Monoclinic In4P2AsSb from first principles

The starting structure is that of InP (F-43m), with 1/4 of the P replaced by As and 1/4 of the P replaced by Sb in one ordered arrangement.

Structure relaxed by PBE in our DFT code. Relaxed separately: the machine-learned potential PET-OMat-S+D3(BJ), r2SCAN (our DFT code) and PBE+D3(BJ) (GPAW).

Computing times, on virtual CPUs of a shared Intel Xeon (Granite Rapids) server
Method | k-points | One run
PBE (our DFT code) | 3×5×3 | 57 s on 1 CPU
PBE+D3(BJ) (GPAW) | 3×5×3 | not given
r2SCAN (our DFT code) | 3×5×3 | 35 s on 1 CPU
HSEsol (VASP) | 2×3×2 | not given
PET-OMat-S+D3(BJ) | n/a | under 1 s on 1 CPU
One run is the wall time to compute the 8-atom cell from scratch, at fixed geometry with those k-points, plus any analysis of its bands, orbitals and charges, which differs between methods.

The formation energy's elemental references include orthorhombic P. A review of the runs doubts the band gap from HSEsol (VASP), as the step to a band edge, which was taken from another method's bands, may not hold here.

{"space_group": "Pm (No. 6)", "abc_angstrom": [7.577, 4.369, 7.594], "angles": [90, 109.33, 90], "sites": [["P", "1b", 0.6258, 0.5, 0.3765], ["P", "1a", 0.1256, 0, 0.3752], ["As", "1b", 0.1237, 0.5, 0.8728], ["In", "1a", 0.0158, 0, 0.013], ["In", "1b", 0.9984, 0.5, 0.4916], ["In", "1b", 0.4926, 0.5, 0.0179], ["In", "1a", 0.4925, 0, 0.4803], ["Sb", "1a", 0.6256, 0, 0.8728]]}

Method | Formation energy (eV/atom) | Volume per atom (Å³) | Bulk modulus (GPa) | Highest TO phonon at Γ (cm⁻¹)
PBE | −0.167 | 29.65 | 49 | 288
PET-OMat-S+D3(BJ) | −0.104 | 28.60 | 53 | 297
r2SCAN | −0.300 | 28.73 | 57 | 303
PBE+D3(BJ) | n/a | 28.43 | n/a | n/a

It has no band gap in PBE. The tight-binding model GFN1-xTB has no result, as it relaxes the parent to another structure.

At 0 K, PBE finds no imaginary vibration at the zone centre.